Cubic TaHfMoRu from first principles

This crystal was derived from TaNbMoRu (F-43m; itself made from Nb2WRu by substitution) by replacing Nb by Hf.

Method
PBEsol: plane-wave DFT, gave the structure
PET-OMat-S: machine-learned potential, relaxed for itself

Computing times, on virtual CPUs of a shared Intel Xeon (Granite Rapids) server
Method | k-points | One run
PBEsol | 10×10×10 | 38 s on 1 CPU
r2SCAN | 10×10×10 | 2 min on 1 CPU
PET-OMat-S | n/a | under 1 s on 1 CPU
One run is the wall time to compute the 4-atom cell from scratch, at fixed geometry with those k-points, plus any analysis of its bands, orbitals and charges, which differs between methods.

The plasma energy is the unscreened one, from the bands' slopes on the Fermi surface, which was sampled on a fine grid of its own, and not on the k-mesh. It is not the plasmon's energy, which is shifted by transitions between bands. Among metals that have been measured, Drude fits to optical data mostly come within 10% of such values for simple and noble metals. They are up to about 40% lower for transition metals and their compounds, and lower still for strongly correlated ones. Spin-orbit coupling can matter with Hf and Ta: in tests on metals with 5d elements, it lowered the plasma energy by 5% typically and 17% at most. The resistivity is only the part that phonons cause in a perfect, ordered crystal, by the Boltzmann equation with harmonic phonons and no thermal expansion. In tests, half of 39 compounds measured 1.2 to 2 times PBEsol's, in part from their defects. A third measured more, carbides often several times as much, and a few somewhat less. Spin-orbit coupling is left out, and can matter with Hf or Ta: in tests with Ta, W, Re, Ir and Pt, leaving it out put the resistivity 4 to 36% low.

Properties
Method | Formation energy (eV/atom) | Volume per atom (Å³) | Resistivity from phonons at 300 K (mean over directions), in μΩ cm | Drude plasma energy (mean over directions), in eV
PBEsol | −0.102 | 16.32 | 11.0 | 5.33
PET-OMat-S | −0.102 | 16.87 | n/a | n/a

It has no band gap in PBEsol, and the states at the Fermi level are mainly Ta d and Ru d.

Experiment
A sample of this composition has been made, with a cell that fits Pm-3m (Frey et al., 2024).

Stability
At 0 K, PBEsol finds no imaginary vibration in a supercell of 108 atoms.

Structure
Cubic, F-43m (No. 216), with a = 6.391 Å
Hf 4d (1/4, 1/4, 3/4)
Mo 4c (1/4, 1/4, 1/4)
Ru 4b (0, 0, 1/2)
Ta 4a (0, 0, 0)